Relaxed structures: Si3N4

In Si3N4, one Si atom in 24 (site 1 of 2) was replaced by Li, Mn or Ag. All runs used one cell of 56 atoms, in which the atoms and the lattice relaxed.

Mn substituting for Si (site 1 of 2) in Si3N4 (P31c), 1 in 24, spin-polarized, relaxed in HSE06:
56
Lattice="3.8541 -6.7146 -0.0049 -3.9055 -6.7442 -0.0141 -0.0134 -0.0159 -11.26" pbc="T T T"
Mn 0.297 -7.421 -11.209
N -0.13 -9.123 -10.937
N -3.894 -6.75 -10.09
Si -2.246 -6.206 -10.101
Si 2.575 -5.572 -10.065
Si -0.368 -1.693 -10.079
N -2.175 -4.454 -9.995
N 1.08 -2.655 -9.998
N 1.076 -6.365 -9.902
N -1.254 -11.287 -8.679
N -1.431 -6.712 -8.656
N -1.241 -2.15 -8.654
Si 0.207 -6.159 -8.426
Si -1.585 -3.849 -8.449
Si 1.326 -3.439 -8.445
N -0.015 -4.477 -8.108
N -0.061 -13.455 -7.3
Si -0.354 -11.744 -7.289
Si 2.526 -7.841 -7.274
Si -2.28 -7.315 -7.284
N 1.128 -10.84 -7.176
N -2.239 -9.049 -7.187
N 1.001 -7.023 -7.153
N -1.247 -11.312 -5.866
N 2.586 -8.839 -5.851
N -1.464 -6.77 -5.852
Si -1.613 -9.623 -5.656
Si 1.309 -10.01 -5.649
Si 0.186 -7.284 -5.638
N -0.041 -8.973 -5.344
N 3.842 -6.721 -4.471
Si -2.285 -6.165 -4.466
Si 2.527 -5.595 -4.476
Si -0.33 -1.709 -4.466
N 0.99 -6.405 -4.38
N -2.223 -4.424 -4.363
N 1.146 -2.621 -4.365
N -1.451 -6.715 -3.043
N 2.607 -4.606 -3.049
N -1.217 -2.154 -3.035
Si 0.189 -6.162 -2.843
Si -1.605 -3.841 -2.837
Si 1.32 -3.457 -2.844
N -0.035 -4.481 -2.534
Si -0.374 -11.775 -1.671
Si 2.533 -7.824 -1.677
Si -2.265 -7.347 -1.66
N -3.892 -6.758 -1.669
N 1.108 -10.842 -1.557
N -2.259 -9.087 -1.573
N 1.059 -6.963 -1.615
N 2.489 -8.771 -0.194
N -1.474 -6.861 -0.218
N 2.625 -4.609 -0.24
Si 1.305 -10.055 -0.018
Si -1.699 -9.681 -0.041

Mn substituting for Si (site 1 of 2) in Si3N4 (P31c), 1 in 24, spin-polarized, relaxed in PBEsol:
56
Lattice="3.8688 -6.7324 -0.0021 -3.9173 -6.7603 -0.01 -0.0115 -0.0101 -11.2955" pbc="T T T"
Mn 0.298 -7.421 -11.244
N -0.121 -9.127 -10.953
N -3.907 -6.763 -10.121
Si -2.253 -6.217 -10.131
Si 2.586 -5.582 -10.102
Si -0.366 -1.696 -10.113
N -2.185 -4.461 -10.024
N 1.09 -2.652 -10.023
N 1.078 -6.386 -9.942
N -1.259 -11.314 -8.704
N -1.437 -6.726 -8.68
N -1.245 -2.156 -8.684
Si 0.208 -6.178 -8.452
Si -1.591 -3.861 -8.474
Si 1.329 -3.443 -8.469
N -0.013 -4.489 -8.13
N -0.06 -13.488 -7.318
Si -0.354 -11.773 -7.308
Si 2.537 -7.862 -7.295
Si -2.288 -7.33 -7.303
N 1.133 -10.868 -7.193
N -2.247 -9.07 -7.201
N 1.007 -7.041 -7.175
N -1.251 -11.337 -5.882
N 2.597 -8.864 -5.868
N -1.465 -6.784 -5.869
Si 1.313 -10.036 -5.659
Si -1.617 -9.642 -5.665
Si 0.191 -7.301 -5.652
N -0.038 -8.994 -5.348
N 3.858 -6.736 -4.484
Si -2.289 -6.18 -4.477
Si 2.539 -5.607 -4.489
Si -0.332 -1.711 -4.48
N 0.997 -6.418 -4.392
N -2.23 -4.435 -4.372
N 1.15 -2.623 -4.374
N -1.449 -6.73 -3.05
N 2.618 -4.612 -3.06
N -1.223 -2.158 -3.045
Si 0.199 -6.174 -2.847
Si -1.609 -3.851 -2.84
Si 1.324 -3.461 -2.847
N -0.033 -4.489 -2.529
Si -0.372 -11.801 -1.673
Si 2.547 -7.844 -1.676
Si -2.268 -7.361 -1.663
N -3.901 -6.771 -1.671
N 1.113 -10.866 -1.555
N -2.263 -9.104 -1.568
N 1.072 -6.971 -1.61
N 2.515 -8.806 -0.198
N -1.472 -6.876 -0.215
N 2.635 -4.615 -0.241
Si 1.31 -10.075 -0.011
Si -1.697 -9.693 -0.029

Mn substituting for Si (site 1 of 2) in Si3N4 (P31c), 1 in 24, spin-polarized, relaxed in r2SCAN:
56
Lattice="3.8557 -6.722 -0.0045 -3.9072 -6.7517 -0.0134 -0.013 -0.015 -11.2714" pbc="T T T"
Mn 0.297 -7.426 -11.218
N -0.132 -9.144 -10.939
N -3.894 -6.757 -10.101
Si -2.244 -6.209 -10.11
Si 2.576 -5.578 -10.076
Si -0.367 -1.694 -10.089
N -2.17 -4.457 -10.004
N 1.08 -2.66 -10.008
N 1.075 -6.367 -9.908
N -1.249 -11.299 -8.689
N -1.433 -6.724 -8.665
N -1.244 -2.147 -8.664
Si -1.585 -3.847 -8.456
Si 1.331 -3.444 -8.453
Si 0.203 -6.167 -8.431
N -0.014 -4.481 -8.112
N -0.061 -13.47 -7.307
Si -0.352 -11.757 -7.296
Si 2.526 -7.848 -7.28
Si -2.282 -7.325 -7.292
N 1.128 -10.848 -7.182
N -2.237 -9.06 -7.193
N 1 -7.032 -7.158
N -1.25 -11.328 -5.874
N 2.593 -8.85 -5.858
N -1.468 -6.773 -5.859
Si 1.314 -10.018 -5.652
Si -1.613 -9.638 -5.66
Si 0.182 -7.289 -5.642
N -0.04 -8.982 -5.345
N 3.843 -6.728 -4.475
Si -2.287 -6.17 -4.471
Si 2.528 -5.602 -4.481
Si -0.328 -1.71 -4.47
N 0.986 -6.407 -4.386
N -2.222 -4.428 -4.366
N 1.147 -2.625 -4.368
N 2.614 -4.611 -3.054
N -1.454 -6.726 -3.048
N -1.221 -2.153 -3.04
Si 0.185 -6.169 -2.847
Si -1.606 -3.841 -2.838
Si 1.326 -3.462 -2.845
N -0.034 -4.485 -2.534
Si -0.373 -11.79 -1.673
Si 2.533 -7.831 -1.679
Si -2.264 -7.356 -1.662
N -3.893 -6.767 -1.67
N 1.109 -10.852 -1.556
N -2.256 -9.098 -1.572
N 1.057 -6.973 -1.624
N 2.491 -8.778 -0.194
N -1.473 -6.856 -0.221
N 2.618 -4.623 -0.245
Si 1.306 -10.064 -0.015
Si -1.7 -9.699 -0.039

Ag substituting for Si (site 1 of 2) in Si3N4 (P31c), 1 in 24, spin-polarized, relaxed in HSE06:
56
Lattice="3.8457 -6.7374 -0.0074 -3.9017 -6.7698 0.0113 0.0273 0.0032 -11.327" pbc="T T T"
Si 1.285 -10.149 -11.3
N -0.133 -9.331 -10.731
N -3.84 -6.76 -10.128
Si -2.173 -6.241 -10.128
Si 2.625 -5.564 -10.118
N 1.038 -2.682 -10.079
Si -0.371 -1.664 -10.117
N -2.079 -4.489 -10.04
N 1.143 -6.298 -9.821
N -1.233 -11.303 -8.703
N 2.613 -8.879 -8.701
N -1.407 -6.726 -8.66
Si -1.56 -3.849 -8.477
Si 1.326 -3.436 -8.501
Si 0.219 -6.156 -8.409
N 0 -4.468 -8.093
Si -0.341 -11.775 -7.307
Si 2.521 -7.855 -7.309
Si -2.272 -7.334 -7.303
N 3.84 -6.721 -7.334
N 1.138 -10.866 -7.208
N -2.225 -9.069 -7.215
N 1.002 -7.047 -7.161
N -1.224 -11.333 -5.884
N 2.598 -8.865 -5.887
N -1.469 -6.794 -5.863
Si 1.319 -10.036 -5.675
Si -1.597 -9.643 -5.678
Si 0.186 -7.301 -5.661
N -0.025 -8.992 -5.362
N 3.837 -6.736 -4.5
N 0.981 -6.367 -4.456
Si -2.278 -6.178 -4.474
Si 2.534 -5.592 -4.52
Si -0.31 -1.708 -4.502
N -2.215 -4.432 -4.377
N 1.17 -2.61 -4.397
N -1.426 -6.719 -3.051
N 2.634 -4.599 -3.091
N -1.188 -2.163 -3.061
Si 0.21 -6.128 -2.915
Si 1.348 -3.451 -2.874
Si -1.601 -3.843 -2.847
N -0.022 -4.461 -2.564
Si 2.562 -7.815 -1.752
N 1.193 -6.858 -1.791
Si -0.375 -11.826 -1.673
Si -2.212 -7.376 -1.657
N -3.834 -6.785 -1.656
N 1.104 -10.869 -1.553
N -2.214 -9.122 -1.557
N 2.618 -4.646 -0.252
N 2.359 -8.73 -0.186
N -1.475 -6.912 -0.188
Si -1.718 -9.733 0.005
Ag 0.43 -7.569 -0.038

Ag substituting for Si (site 1 of 2) in Si3N4 (P31c), 1 in 24, spin-polarized, relaxed in PBEsol:
56
Lattice="3.8608 -6.7568 -0.0094 -3.9138 -6.7874 0.0052 0.0213 -0.0035 -11.3678" pbc="T T T"
Si 1.288 -10.184 -11.348
N -0.138 -9.373 -10.774
N -3.856 -6.778 -10.17
Si -2.183 -6.263 -10.171
Si -0.376 -1.671 -10.156
Si 2.622 -5.586 -10.146
N -2.083 -4.506 -10.079
N 1.039 -2.69 -10.113
N 1.15 -6.338 -9.861
N -1.226 -11.318 -8.745
N 2.62 -8.91 -8.738
N -1.41 -6.748 -8.698
Si 0.228 -6.177 -8.453
Si -1.563 -3.868 -8.509
Si 1.328 -3.444 -8.531
N 0.002 -4.485 -8.117
N 3.851 -6.741 -7.365
Si -0.342 -11.807 -7.342
Si 2.528 -7.88 -7.342
Si -2.281 -7.353 -7.338
N 1.145 -10.903 -7.237
N -2.237 -9.093 -7.244
N 1.006 -7.068 -7.188
N -1.23 -11.364 -5.914
N 2.605 -8.895 -5.915
N -1.474 -6.816 -5.891
Si 1.32 -10.069 -5.701
Si -1.605 -9.667 -5.704
Si 0.187 -7.324 -5.686
N -0.027 -9.02 -5.378
N 3.847 -6.759 -4.52
N 0.983 -6.387 -4.475
Si -2.288 -6.2 -4.497
Si 2.541 -5.61 -4.539
Si -0.317 -1.717 -4.522
N -2.228 -4.449 -4.396
N 1.17 -2.619 -4.413
N -1.432 -6.744 -3.071
N 2.638 -4.614 -3.104
N -1.201 -2.173 -3.078
Si 0.208 -6.149 -2.93
Si -1.614 -3.86 -2.86
Si 1.346 -3.462 -2.885
N -0.028 -4.477 -2.572
Si 2.574 -7.847 -1.758
N 1.199 -6.881 -1.801
Si -0.378 -11.86 -1.686
Si -2.219 -7.397 -1.67
N -3.849 -6.804 -1.672
N 1.107 -10.904 -1.564
N -2.227 -9.148 -1.571
N 2.624 -4.657 -0.253
N 2.386 -8.768 -0.196
N -1.486 -6.934 -0.197
Si -1.724 -9.751 -0.001
Ag 0.436 -7.578 -0.028

Ag substituting for Si (site 1 of 2) in Si3N4 (P31c), 1 in 24, spin-polarized, relaxed in r2SCAN:
56
Lattice="3.8542 -6.7435 -0.0097 -3.906 -6.7735 0.0046 0.021 -0.0044 -11.342" pbc="T T T"
Si 1.297 -10.159 -11.324
N -0.139 -9.366 -10.766
N -3.852 -6.766 -10.142
Si -2.185 -6.245 -10.144
Si 2.62 -5.577 -10.124
N -2.081 -4.492 -10.053
N 1.042 -2.689 -10.089
Si -0.37 -1.672 -10.132
N 1.142 -6.304 -9.831
N -1.222 -11.306 -8.721
N 2.616 -8.885 -8.718
N -1.411 -6.74 -8.681
Si -1.562 -3.849 -8.488
Si 1.333 -3.444 -8.509
Si 0.217 -6.165 -8.427
N -0.001 -4.474 -8.101
Si -0.336 -11.785 -7.323
Si 2.524 -7.862 -7.323
Si -2.277 -7.342 -7.32
N 3.846 -6.729 -7.345
N 1.143 -10.874 -7.221
N -2.226 -9.079 -7.229
N 1.001 -7.057 -7.174
N -1.226 -11.347 -5.901
N 2.606 -8.875 -5.9
N -1.474 -6.797 -5.879
Si 1.325 -10.043 -5.687
Si -1.598 -9.657 -5.691
Si 0.181 -7.306 -5.675
N -0.025 -9.002 -5.372
N 3.841 -6.746 -4.509
N 0.977 -6.371 -4.47
Si -2.284 -6.184 -4.488
Si 2.536 -5.602 -4.528
Si -0.311 -1.714 -4.51
N -2.218 -4.436 -4.387
N 1.17 -2.62 -4.404
N -1.266 -11.381 -3.092
N -1.434 -6.734 -3.066
N -1.192 -2.167 -3.069
Si 0.202 -6.143 -2.927
Si -1.604 -3.847 -2.854
Si 1.351 -3.461 -2.879
N -0.023 -4.472 -2.571
Si 2.566 -7.831 -1.754
N 1.189 -6.886 -1.817
Si -0.37 -11.836 -1.684
Si -2.22 -7.383 -1.668
N -3.846 -6.791 -1.668
N 1.11 -10.88 -1.561
N -2.218 -9.132 -1.568
N 2.614 -4.66 -0.256
N 2.392 -8.751 -0.194
N -1.501 -6.897 -0.202
Si -1.723 -9.748 -0.005
Ag 0.421 -7.553 -0.021
